Relaxed structures: CaF2

Films of CaF2 with (311) faces were cut to different thicknesses. Each has the bulk's composition, and bare surfaces. The in-plane lattice was held at the bulk's, and all atoms relaxed.

The (311) surface of CaF2 (Fm-3m), 6.5 Å film, relaxed in HSE06:
12
Lattice="3.8662 0 0 -1.9331 6.4114 0 0 0 18.7201" pbc="T T F"
F 0 5.325 6.494
F 0 1.206 7.069
Ca 0 3.391 7.307
Ca 1.933 0.399 8.098
F 1.933 2.829 8.116
F 0 4.593 9.215
F 0 0.07 9.505
F 1.933 1.834 10.604
Ca 1.933 4.264 10.622
Ca 0 1.272 11.413
F 0 3.457 11.652
F 1.933 5.749 12.227

The (311) surface of CaF2 (Fm-3m), 6.5 Å film, relaxed in PBEsol:
12
Lattice="3.8329 0 0 -1.9165 6.3562 0 0 0 18.7201" pbc="T T F"
F 0 5.326 6.518
F 0 1.224 7.106
Ca 0 3.399 7.326
Ca 1.916 0.423 8.137
F 1.916 2.848 8.161
F 0 4.574 9.219
F 0 0.048 9.501
F 1.916 1.775 10.559
Ca 1.916 4.2 10.583
Ca 0 1.224 11.394
F 0 3.398 11.614
F 1.916 5.653 12.202

The (311) surface of CaF2 (Fm-3m), 6.5 Å film, relaxed in r2SCAN:
12
Lattice="3.8461 0 0 -1.9231 6.3781 0 0 0 18.7201" pbc="T T F"
F 0 5.402 6.524
F 0 1.273 7.139
Ca 0 3.454 7.308
Ca 1.923 0.462 8.18
F 1.923 2.919 8.185
F 0 4.609 9.217
F 0 0.03 9.503
F 1.923 1.72 10.535
Ca 1.923 4.176 10.54
Ca 0 1.185 11.412
F 0 3.366 11.581
F 1.923 5.615 12.196

The (311) surface of CaF2 (Fm-3m), 6.5 Å film, relaxed in r2SCAN+D4:
12
Lattice="3.839 0 0 -1.9195 6.3663 0 0 0 18.7201" pbc="T T F"
F 0 5.395 6.523
F 0 1.268 7.141
Ca 0 3.448 7.306
Ca 1.92 0.461 8.184
F 1.92 2.914 8.188
F 0 4.601 9.215
F 0 0.029 9.505
F 1.92 1.716 10.532
Ca 1.92 4.169 10.536
Ca 0 1.182 11.414
F 0 3.362 11.579
F 1.92 5.602 12.197

The (311) surface of CaF2 (Fm-3m), 11.4 Å film, relaxed in HSE06:
21
Lattice="3.8662 0 0 -1.9331 6.4114 0 0 0 23.623" pbc="T T F"
F 0 5.526 6.521
Ca 0 3.511 7.131
F 0 1.312 7.287
F 1.933 3.039 8.018
Ca 1.933 0.496 8.327
F 0 4.604 9.07
F 1.933 6.387 9.677
Ca 1.933 4.083 10.225
F 1.933 1.756 10.524
F 0 3.467 11.452
Ca 0 1.166 11.812
F 1.933 5.275 12.171
F 1.933 0.575 13.099
Ca 0 4.66 13.398
F 0 2.356 13.946
F 1.933 4.139 14.553
Ca 1.933 1.835 15.296
F 0 5.703 15.605
F 0 1.019 16.336
Ca 1.933 5.232 16.492
F 1.933 3.217 17.102

The (311) surface of CaF2 (Fm-3m), 11.4 Å film, relaxed in PBEsol:
21
Lattice="3.8329 0 0 -1.9165 6.3562 0 0 0 23.623" pbc="T T F"
F 0 5.492 6.56
Ca 0 3.487 7.169
F 0 1.296 7.319
F 1.916 3.008 8.063
Ca 1.916 0.498 8.359
F 0 4.574 9.09
F 1.916 6.336 9.7
Ca 1.916 4.048 10.239
F 1.916 1.74 10.536
F 0 3.44 11.45
Ca 0 1.156 11.812
F 1.916 5.228 12.173
F 1.916 0.572 13.087
Ca 0 4.619 13.384
F 0 2.332 13.923
F 1.916 4.094 14.533
Ca 1.916 1.814 15.264
F 0 5.66 15.56
F 0 1.015 16.304
Ca 1.916 5.181 16.454
F 1.916 3.176 17.063

The (311) surface of CaF2 (Fm-3m), 11.4 Å film, relaxed in r2SCAN:
21
Lattice="3.8461 0 0 -1.9231 6.3781 0 0 0 23.623" pbc="T T F"
F 0 5.526 6.544
Ca 0 3.506 7.144
F 0 1.309 7.317
F 1.923 3.026 8.052
Ca 1.923 0.51 8.362
F 0 4.596 9.079
F 1.923 6.36 9.7
Ca 1.923 4.064 10.231
F 1.923 1.745 10.53
F 0 3.452 11.444
Ca 0 1.16 11.812
F 1.923 5.246 12.179
F 1.923 0.575 13.093
Ca 0 4.633 13.392
F 0 2.337 13.923
F 1.923 4.101 14.544
Ca 1.923 1.809 15.261
F 0 5.672 15.571
F 0 1.01 16.306
Ca 1.923 5.192 16.479
F 1.923 3.171 17.079

The (311) surface of CaF2 (Fm-3m), 11.4 Å film, relaxed in r2SCAN+D4:
21
Lattice="3.839 0 0 -1.9195 6.3663 0 0 0 23.623" pbc="T T F"
F 0 5.518 6.549
Ca 0 3.499 7.148
F 0 1.304 7.322
F 1.92 3.019 8.059
Ca 1.92 0.51 8.369
F 0 4.588 9.081
F 1.92 6.349 9.706
Ca 1.92 4.056 10.234
F 1.92 1.74 10.531
F 0 3.446 11.444
Ca 0 1.158 11.812
F 1.92 5.236 12.179
F 1.92 0.575 13.092
Ca 0 4.625 13.389
F 0 2.333 13.917
F 1.92 4.093 14.542
Ca 1.92 1.805 15.254
F 0 5.663 15.564
F 0 1.011 16.301
Ca 1.92 5.182 16.475
F 1.92 3.163 17.074

The (311) surface of CaF2 (Fm-3m), 16.3 Å film, relaxed in HSE06:
30
Lattice="3.8662 0 0 -1.9331 6.4114 0 0 0 28.5259" pbc="T T F"
F 0 5.538 6.502
Ca 0 3.526 7.127
F 0 1.322 7.281
F 1.933 3.058 7.999
Ca 1.933 0.506 8.299
F 0 4.619 9.066
F 1.933 6.386 9.671
Ca 1.933 4.098 10.244
F 1.933 1.77 10.457
F 0 3.479 11.455
Ca 0 1.157 11.72
F 1.933 5.264 12.219
F 1.933 0.589 12.985
Ca 0 4.67 13.483
F 0 2.317 13.854
F 1.933 4.095 14.672
Ca 1.933 1.742 15.043
F 0 5.822 15.541
F 0 1.148 16.307
Ca 1.933 5.254 16.806
F 1.933 2.932 17.071
F 0 4.641 18.069
Ca 0 2.314 18.282
F 0 0.026 18.855
F 1.933 1.792 19.46
Ca 0 5.905 20.226
F 0 3.354 20.526
F 1.933 5.09 21.245
Ca 1.933 2.885 21.399
F 1.933 0.873 22.024

The (311) surface of CaF2 (Fm-3m), 16.3 Å film, relaxed in PBEsol:
30
Lattice="3.8329 0 0 -1.9165 6.3562 0 0 0 28.5259" pbc="T T F"
F 0 5.441 6.558
Ca 0 3.441 7.186
F 0 1.246 7.317
F 1.916 2.966 8.068
Ca 1.916 0.452 8.342
F 0 4.538 9.102
F 1.916 6.293 9.704
Ca 1.916 4.026 10.278
F 1.916 1.716 10.492
F 0 3.426 11.477
Ca 0 1.122 11.738
F 1.916 5.197 12.233
F 1.916 0.571 12.999
Ca 0 4.623 13.49
F 0 2.292 13.853
F 1.916 4.065 14.673
Ca 1.916 1.734 15.036
F 0 5.785 15.527
F 0 1.159 16.292
Ca 1.916 5.235 16.788
F 1.916 2.93 17.049
F 0 4.64 18.034
Ca 0 2.331 18.247
F 0 0.063 18.821
F 1.916 1.819 19.424
Ca 0 5.904 20.184
F 0 3.391 20.458
F 1.916 5.11 21.208
Ca 1.916 2.915 21.34
F 1.916 0.915 21.968

The (311) surface of CaF2 (Fm-3m), 16.3 Å film, relaxed in r2SCAN:
30
Lattice="3.8461 0 0 -1.9231 6.3781 0 0 0 28.5259" pbc="T T F"
F 0 5.529 6.537
Ca 0 3.513 7.153
F 0 1.311 7.316
F 1.923 3.036 8.049
Ca 1.923 0.513 8.343
F 0 4.604 9.087
F 1.923 6.354 9.698
Ca 1.923 4.075 10.26
F 1.923 1.755 10.479
F 0 3.463 11.463
Ca 0 1.151 11.736
F 1.923 5.235 12.235
F 1.923 0.585 12.993
Ca 0 4.646 13.485
F 0 2.306 13.85
F 1.923 4.072 14.676
Ca 1.923 1.732 15.04
F 0 5.793 15.533
F 0 1.144 16.291
Ca 1.923 5.227 16.79
F 1.923 2.915 17.063
F 0 4.623 18.047
Ca 0 2.303 18.266
F 0 0.024 18.828
F 1.923 1.774 19.439
Ca 0 5.865 20.183
F 0 3.342 20.477
F 1.923 5.067 21.21
Ca 1.923 2.865 21.373
F 1.923 0.849 21.989

The (311) surface of CaF2 (Fm-3m), 16.3 Å film, relaxed in r2SCAN+D4:
30
Lattice="3.839 0 0 -1.9195 6.3663 0 0 0 28.5259" pbc="T T F"
F 0 5.52 6.545
Ca 0 3.505 7.16
F 0 1.306 7.323
F 1.92 3.027 8.061
Ca 1.92 0.512 8.353
F 0 4.595 9.093
F 1.92 6.342 9.706
Ca 1.92 4.067 10.267
F 1.92 1.751 10.485
F 0 3.457 11.467
Ca 0 1.148 11.741
F 1.92 5.224 12.239
F 1.92 0.584 12.995
Ca 0 4.637 13.487
F 0 2.302 13.85
F 1.92 4.064 14.676
Ca 1.92 1.729 15.039
F 0 5.783 15.531
F 0 1.142 16.287
Ca 1.92 5.218 16.785
F 1.92 2.91 17.059
F 0 4.616 18.041
Ca 0 2.3 18.259
F 0 0.024 18.82
F 1.92 1.771 19.432
Ca 0 5.855 20.172
F 0 3.339 20.465
F 1.92 5.061 21.203
Ca 1.92 2.861 21.366
F 1.92 0.846 21.981

The (311) surface of CaF2 (Fm-3m), 21.2 Å film, relaxed in HSE06:
39
Lattice="3.8662 0 0 -1.9331 6.4114 0 0 0 33.4289" pbc="T T F"
F 0 5.524 6.477
Ca 0 3.511 7.098
F 0 1.306 7.259
F 1.933 3.044 7.971
Ca 1.933 0.492 8.279
F 0 4.604 9.039
F 1.933 6.37 9.652
Ca 1.933 4.083 10.215
F 1.933 1.758 10.43
F 0 3.467 11.428
Ca 0 1.147 11.705
F 1.933 5.247 12.198
F 1.933 0.587 12.959
Ca 0 4.659 13.443
F 0 2.313 13.842
F 1.933 4.081 14.657
Ca 1.933 1.744 15.056
F 0 5.83 15.475
F 0 1.159 16.311
Ca 1.933 5.246 16.714
F 1.933 2.921 17.117
F 0 4.661 17.954
Ca 0 2.336 18.373
F 1.933 6.41 18.772
F 1.933 1.767 19.587
Ca 0 5.832 19.986
F 0 3.493 20.47
F 1.933 5.244 21.231
Ca 1.933 2.933 21.724
F 1.933 0.613 22.001
F 0 2.322 22.999
Ca 1.933 6.409 23.214
F 1.933 4.121 23.776
F 0 5.888 24.39
Ca 0 3.588 25.15
F 0 1.036 25.458
F 1.933 2.774 26.17
Ca 1.933 0.569 26.33
F 0 4.967 26.952

The (311) surface of CaF2 (Fm-3m), 21.2 Å film, relaxed in PBEsol:
39
Lattice="3.8329 0 0 -1.9165 6.3562 0 0 0 33.4289" pbc="T T F"
F 0 5.438 6.556
Ca 0 3.437 7.181
F 0 1.241 7.323
F 1.916 2.962 8.063
Ca 1.916 0.446 8.348
F 0 4.529 9.1
F 1.916 6.28 9.71
Ca 1.916 4.011 10.272
F 1.916 1.704 10.489
F 0 3.409 11.471
Ca 0 1.108 11.747
F 1.916 5.175 12.237
F 1.916 0.558 12.995
Ca 0 4.6 13.472
F 0 2.275 13.862
F 1.916 4.034 14.676
Ca 1.916 1.719 15.07
F 0 5.771 15.485
F 0 1.149 16.315
Ca 1.916 5.201 16.714
F 1.916 2.896 17.114
F 0 4.63 17.944
Ca 0 2.326 18.359
F 0 0.011 18.752
F 1.916 1.769 19.566
Ca 0 5.802 19.957
F 0 3.487 20.433
F 1.916 5.226 21.192
Ca 1.916 2.937 21.682
F 1.916 0.636 21.957
F 0 2.34 22.94
Ca 0 0.033 23.157
F 1.916 4.121 23.719
F 0 5.872 24.328
Ca 0 3.598 25.081
F 0 1.083 25.366
F 1.916 2.804 26.106
Ca 1.916 0.608 26.248
F 0 4.963 26.873

The (311) surface of CaF2 (Fm-3m), 21.2 Å film, relaxed in r2SCAN:
39
Lattice="3.8461 0 0 -1.9231 6.3781 0 0 0 33.4289" pbc="T T F"
F 0 5.503 6.521
Ca 0 3.485 7.135
F 0 1.283 7.302
F 1.923 3.009 8.033
Ca 1.923 0.487 8.332
F 0 4.577 9.07
F 1.923 6.33 9.689
Ca 1.923 4.051 10.242
F 1.923 1.734 10.465
F 0 3.443 11.448
Ca 0 1.133 11.733
F 1.923 5.212 12.223
F 1.923 0.576 12.982
Ca 0 4.629 13.458
F 0 2.296 13.849
F 1.923 4.054 14.669
Ca 1.923 1.732 15.064
F 0 5.797 15.482
F 0 1.155 16.311
Ca 1.923 5.218 16.714
F 1.923 2.904 17.118
F 0 4.64 17.947
Ca 0 2.327 18.365
F 0 0.004 18.76
F 1.923 1.763 19.579
Ca 0 5.807 19.971
F 0 3.482 20.446
F 1.923 5.225 21.206
Ca 1.923 2.926 21.696
F 1.923 0.616 21.981
F 0 2.325 22.964
Ca 0 0.008 23.186
F 1.923 4.107 23.74
F 0 5.859 24.359
Ca 0 3.572 25.097
F 0 1.049 25.396
F 1.923 2.775 26.127
Ca 1.923 0.573 26.294
F 0 4.934 26.907

The (311) surface of CaF2 (Fm-3m), 21.2 Å film, relaxed in r2SCAN+D4:
39
Lattice="3.839 0 0 -1.9195 6.3663 0 0 0 33.4289" pbc="T T F"
F 0 5.509 6.539
Ca 0 3.493 7.15
F 0 1.293 7.321
F 1.92 3.017 8.051
Ca 1.92 0.5 8.351
F 0 4.583 9.085
F 1.92 6.33 9.705
Ca 1.92 4.054 10.256
F 1.92 1.741 10.478
F 0 3.446 11.458
Ca 0 1.14 11.744
F 1.92 5.211 12.233
F 1.92 0.582 12.99
Ca 0 4.627 13.465
F 0 2.298 13.855
F 1.92 4.05 14.673
Ca 1.92 1.732 15.067
F 0 5.789 15.485
F 0 1.154 16.311
Ca 1.92 5.209 16.714
F 1.92 2.898 17.118
F 0 4.628 17.944
Ca 0 2.32 18.362
F 0 0.001 18.756
F 1.92 1.754 19.574
Ca 0 5.791 19.964
F 0 3.469 20.439
F 1.92 5.207 21.195
Ca 1.92 2.911 21.685
F 1.92 0.606 21.971
F 0 2.311 22.951
Ca 1.92 6.364 23.173
F 1.92 4.088 23.724
F 0 5.835 24.344
Ca 0 3.552 25.078
F 0 1.035 25.378
F 1.92 2.758 26.108
Ca 1.92 0.558 26.278
F 0 4.909 26.89
